Crystal record: InGa2AsNSb (P1)

InGa2AsNSb was derived from InGa2As2Sb (Cm; itself made from GaAs by substitution) by replacing 50% of the As by N in an ordered pattern.

Method
Our DFT code relaxed the cell in r2SCAN, with our DFT code's soft PAW datasets, plane waves to 500 eV, Gaussian smearing of 0.1 eV. A copy was also relaxed with PBEsol (our DFT code) and the machine-learned potential SevenNet-l3i5.

Computing times, on virtual CPUs of a shared AMD EPYC server
Method | k-points | One run
r2SCAN (our DFT code) | 5×5×5 | 4.4 min on 1 CPU
r2SCAN (VASP) | 5×5×5 | not given
PBEsol (our DFT code) | 5×5×5 | 2.4 min on 1 CPU
TPSS (VASP) | 5×5×5 | not given
TASK (VASP) | 5×5×5 | not given
HSE06 (our DFT code) | 5×5×5 | 2.7 min on 8 CPUs
SevenNet-l3i5 | n/a | under 1 s on 1 CPU
One run is the wall time to compute the 12-atom cell from scratch, at fixed geometry with those k-points, plus any analysis of its bands, orbitals and charges, which differs between methods.

The density of states is a broadened average over interpolated bands, and can be 20% or more from the value at the Fermi level itself.

Structure
The crystal is triclinic (P1). Its primitive cell in fractional coordinates:
a, b, c = 6.785, 6.82, 6.778 Å; α, β, γ = 79.59°, 98.41°, 60.38°
Ga 0.658 0.6048 0.9728
Ga 0.2294 0.1787 0.4648
Ga 0.3861 0.327 0.0444
Ga 0.7834 0.9038 0.4807
N 0.5999 0.3704 0.8977
N 0.4735 0.2114 0.3655
As 0.1217 0.8969 0.3897
As 0.9521 0.6822 0.8655
In 0.9403 0.0301 0.9869
In 0.4927 0.4573 0.5459
Sb 0.8002 0.544 0.368
Sb 0.3127 0.0435 0.8682

Properties
Method | Formation energy (eV/atom) | Volume per atom (Å³) | Bulk modulus (GPa) | Density of states within 0.4 eV of E_F (states/eV per atom)
r2SCAN | −0.184 | 21.48 | n/a | 0.06
PBEsol | −0.091 | 21.25 | n/a | 0.08
SevenNet-l3i5 | −0.026 | 22.19 | 49 | n/a

It has no band gap in r2SCAN, and the states at the Fermi level are mainly Sb p and Ga p. It has none in HSE06 either.

Stability
At 0 K, SevenNet-l3i5 finds no imaginary vibration at the zone centre. Its r2SCAN energy of mixing from InGa2As2Sb and InGa2N2Sb in the Cm structure is +11 meV/atom.